Trigonal BiSbIn2O6 from first principles

This crystal was derived from BiInO3 (R3c) by replacing 50% of the Bi by Sb in an ordered pattern.

r2SCAN: meta-GGA DFT (VASP), gave the structure
HSE06: hybrid DFT (VASP), relaxed for itself
PBEsol: plane-wave DFT (VASP), relaxed for itself

Computing times, on virtual CPUs of a shared Intel Xeon server
Method | k-points | One run
r2SCAN (VASP) | 5×5×5 | not given
r2SCAN (GPAW) | 5×5×5 | 5.6 min on 6 CPUs
PBEsol (VASP) | 5×5×5 | not given
mBJ (VASP) | 5×5×5 | not given
HSE06 (VASP) | 3×3×3 | not given
HSE12s (VASP) | 3×3×3 | not given
One run is the wall time to compute the 10-atom cell from scratch, at fixed geometry with those k-points, plus any analysis of its bands, orbitals and charges, which differs between methods. Semilocal runs correct the energies, forces and stresses of HSE06 (VASP) for a coarse k-mesh, and a single run's time leaves them out.

Spin-orbit coupling is left out of the properties listed below, though the crystal holds Bi and Sb. The HSE06 k-mesh is coarse, which can put its gap about 0.05 eV off.

Property | r2SCAN | HSE06 | PBEsol
Band gap (eV) | 3.29 | 4.21 | 2.61
Formation energy (eV/atom) | −1.568 | −1.394 | −1.459
Volume per atom (Å³) | 14.99 | 15.26 | 14.43
Harmonic-mean electron mass (m_e) | 0.886 | n/a | 1.275
Harmonic-mean hole mass (m_e) | 2.61 | n/a | 2.00

In r2SCAN the gap is indirect; the valence edge is mainly O p. MN15-L in the program VASP has no result, as it failed a test of convergence.

At 0 K, the machine-learned potential MACE-MPA-0 finds no imaginary vibration in a supercell of 80 atoms. Its r2SCAN energy of mixing from BiInO3 and SbInO3 in the R3c structure is +16 meV/atom.

The crystal is trigonal (R3). Its primitive cell in extended XYZ format, in Å:
10
Lattice="2.9548 1.706 4.9563 -2.9548 1.706 4.9563 0 -3.4119 4.9563" pbc="T T T"
O -1.112 -1.12 5.84
O -0.414 1.524 5.84
O 1.526 -0.403 5.84
O -2.546 -0.211 8.353
O 1.455 -2.099 8.353
O 1.09 2.31 8.353
In 0 0 11.593
In 0 0 4.244
Sb 0 0 14.651
Bi 0 0 7.344

In has 6 O at 2.09 to 2.31 Å; Bi has 3 O at 2.18 Å; Sb has 3 O at 2.05 Å.